Relaxed structures: TiSn4Se10

Sheets with different numbers of layers were taken from layered TiSn4Se10, stacked as in the bulk. Each sheet stands free in vacuum, and its atoms and in-plane lattice relaxed.

TiSn4Se10 (C2/m), relaxed in rVV10 (our DFT code):
{"group": "C2/m", "cell": {"a": 23.417, "b": 3.876, "c": 9.127, "beta": 108.67}, "sites": [["Se", "4i", 0.0098, 0.5, 0.7219], ["Se", "4i", 0.0799, 0, 0.092], ["Se", "4i", 0.1112, 0, 0.5076], ["Se", "4i", 0.1878, 0.5, 0.8973], ["Se", "4i", 0.2111, 0.5, 0.3053], ["Sn", "4i", 0.0989, 0, 0.804], ["Sn", "4i", 0.1999, 0.5, 0.6008], ["Ti", "2b", 0, 0.5, 0]]}

TiSn4Se10 (C2/m), relaxed in r2SCAN+D3(BJ) (our DFT code):
{"group": "C2/m", "cell": {"a": 23.136, "b": 3.773, "c": 9.094, "beta": 104.83}, "sites": [["Se", "4i", 0.0133, 0.5, 0.7247], ["Se", "4i", 0.0787, 0, 0.0844], ["Se", "4i", 0.1142, 0, 0.5155], ["Se", "4i", 0.1834, 0.5, 0.8872], ["Se", "4i", 0.215, 0.5, 0.3138], ["Sn", "4i", 0.0983, 0, 0.8024], ["Sn", "4i", 0.1995, 0.5, 0.6], ["Ti", "2b", 0, 0.5, 0]]}

A sheet of TiSn4Se10 (C2/m), 1 layer, relaxed in HSE06+D3 (VASP):
15
Lattice="3.7596 0 0 -1.8798 16.368 0 0 0 16.2508" pbc="T T F"
Se 0 5.436 6.535
Se 1.88 2.076 6.574
Se 1.88 8.746 6.557
Se 0 12.056 6.579
Se 1.88 15.392 6.636
Ti 1.88 0 8.125
Sn 0 3.221 8.098
Sn 1.88 6.531 8.11
Sn 0 9.837 8.141
Sn 1.88 13.147 8.153
Se 0 0.976 9.614
Se 1.88 4.312 9.672
Se 0 7.622 9.694
Se 1.88 10.932 9.716
Se 0 14.292 9.677

A sheet of TiSn4Se10 (C2/m), 1 layer, relaxed in rVV10 (our DFT code):
15
Lattice="3.8158 0 0 -1.9079 16.8153 0 0 0 16.2508" pbc="T T F"
Se 0 5.573 6.493
Se 1.908 8.976 6.499
Se 0 12.359 6.494
Se 1.908 2.09 6.557
Se 1.908 15.835 6.592
Ti 1.908 0 8.125
Sn 0 3.316 8.139
Sn 1.908 6.713 8.111
Sn 0 10.102 8.14
Sn 1.908 13.499 8.111
Se 0 0.981 9.659
Se 0 14.726 9.694
Se 1.908 4.456 9.757
Se 0 7.839 9.751
Se 1.908 11.242 9.758

A sheet of TiSn4Se10 (C2/m), 1 layer, relaxed in r2SCAN+D3(BJ) (our DFT code):
15
Lattice="3.7676 0 0 -1.8838 16.4223 0 0 0 16.2508" pbc="T T F"
Se 0 5.457 6.513
Se 1.884 8.783 6.549
Se 1.884 2.08 6.558
Se 0 12.096 6.58
Se 1.884 15.436 6.637
Ti 1.884 0 8.125
Sn 0 3.233 8.086
Sn 1.884 6.554 8.099
Sn 0 9.868 8.151
Sn 1.884 13.189 8.165
Se 0 0.986 9.614
Se 1.884 4.326 9.671
Se 0 7.639 9.702
Se 1.884 10.965 9.737
Se 0 14.342 9.692

A sheet of TiSn4Se10 (C2/m), 2 layers, relaxed in HSE06+D3 (VASP):
30
Lattice="3.7598 0 0 -1.8799 16.369 0 0 0 22.2083" pbc="T T F"
Se 0 5.417 6.329
Se 1.88 8.732 6.336
Se 1.88 2.036 6.416
Se 0 12.049 6.363
Se 1.88 15.401 6.486
Sn 0 3.212 7.903
Sn 1.88 6.522 7.898
Sn 0 9.825 7.918
Sn 1.88 13.14 7.935
Ti 0 16.344 8.02
Se 0 0.974 9.467
Se 1.88 4.308 9.473
Se 0 7.615 9.476
Se 1.88 10.918 9.491
Se 0 14.247 9.498
Se 1.88 2.094 12.732
Se 0 5.401 12.735
Se 1.88 8.736 12.741
Se 0 11.831 12.71
Se 1.88 15.161 12.717
Ti 0 9.735 14.188
Sn 0 3.187 14.31
Sn 1.88 6.497 14.306
Sn 1.88 12.939 14.274
Sn 0 16.253 14.29
Se 1.88 10.677 15.722
Se 0 7.674 15.792
Se 0 14.029 15.846
Se 0 0.978 15.872
Se 1.88 4.292 15.879

A sheet of TiSn4Se10 (C2/m), 2 layers, relaxed in rVV10 (our DFT code):
30
Lattice="3.8414 0 0 -1.9207 16.8337 0 0 0 22.2083" pbc="T T F"
Se 0 5.561 6.397
Se 1.921 8.972 6.377
Se 0 12.373 6.358
Se 1.921 2.003 6.578
Se 1.921 15.902 6.633
Sn 1.921 13.532 7.948
Sn 0 3.319 8.036
Sn 1.921 6.721 8.009
Sn 0 10.116 8.004
Ti 0 16.792 8.315
Se 0 7.847 9.636
Se 1.921 11.262 9.614
Se 0 0.988 9.712
Se 1.921 4.449 9.671
Se 0 14.639 9.656
Se 0 5.536 12.538
Se 1.921 8.997 12.496
Se 1.921 2.138 12.572
Se 0 12.18 12.552
Se 1.921 15.556 12.594
Ti 0 10.027 13.893
Sn 0 3.264 14.199
Sn 1.921 6.666 14.173
Sn 0 16.703 14.205
Sn 1.921 13.286 14.26
Se 0 7.982 15.631
Se 1.921 10.916 15.576
Se 0 1.013 15.831
Se 1.921 4.424 15.812
Se 0 14.446 15.85

A sheet of TiSn4Se10 (C2/m), 2 layers, relaxed in r2SCAN+D3(BJ) (our DFT code):
30
Lattice="3.7705 0 0 -1.8853 16.4288 0 0 0 22.2083" pbc="T T F"
Se 0 5.439 6.385
Se 1.885 8.766 6.389
Se 0 12.091 6.412
Se 1.885 2.037 6.492
Se 1.885 15.462 6.563
Sn 0 3.229 7.969
Sn 1.885 6.549 7.963
Sn 0 9.861 7.982
Sn 1.885 13.191 7.988
Ti 0 16.397 8.126
Se 0 0.985 9.557
Se 1.885 4.329 9.554
Se 0 7.644 9.553
Se 1.885 10.959 9.563
Se 0 14.287 9.578
Se 0 11.887 12.63
Se 1.885 15.214 12.645
Se 1.885 2.101 12.655
Se 0 5.416 12.654
Se 1.885 8.76 12.651
Ti 0 9.777 14.082
Sn 0 3.196 14.246
Sn 1.885 6.515 14.239
Sn 1.885 12.983 14.221
Sn 0 16.312 14.226
Se 1.885 10.711 15.645
Se 0 7.708 15.716
Se 0 0.979 15.819
Se 1.885 4.305 15.824
Se 0 14.082 15.797
